Relaxed structures: Ti2NbN3

In Ti2NbN3, every Ti atom was replaced by Zr, Mo or Hf. Each began in the structure of Ti2NbN3, and the atoms and the lattice relaxed within its symmetry.

Hf2NbN3 (Immm), relaxed in PBE (VASP):
{"group": "Immm", "cell": {"a": 3.181, "b": 4.48, "c": 9.595}, "sites": [["Hf", "4i", 0, 0, 0.1615], ["N", "2b", 0, 0.5, 0.5], ["N", "4j", 0, 0.5, 0.1734], ["Nb", "2c", 0, 0, 0.5]]}

Zr2NbN3 (Immm), held on the lattice of Ti2NbN3, relaxed in PBE (VASP):
{"group": "Immm", "cell": {"a": 3.041, "b": 4.311, "c": 9.161}, "sites": [["N", "2b", 0, 0.5, 0.5], ["N", "4j", 0, 0.5, 0.1657], ["Nb", "2c", 0, 0, 0.5], ["Zr", "4i", 0, 0, 0.1651]]}
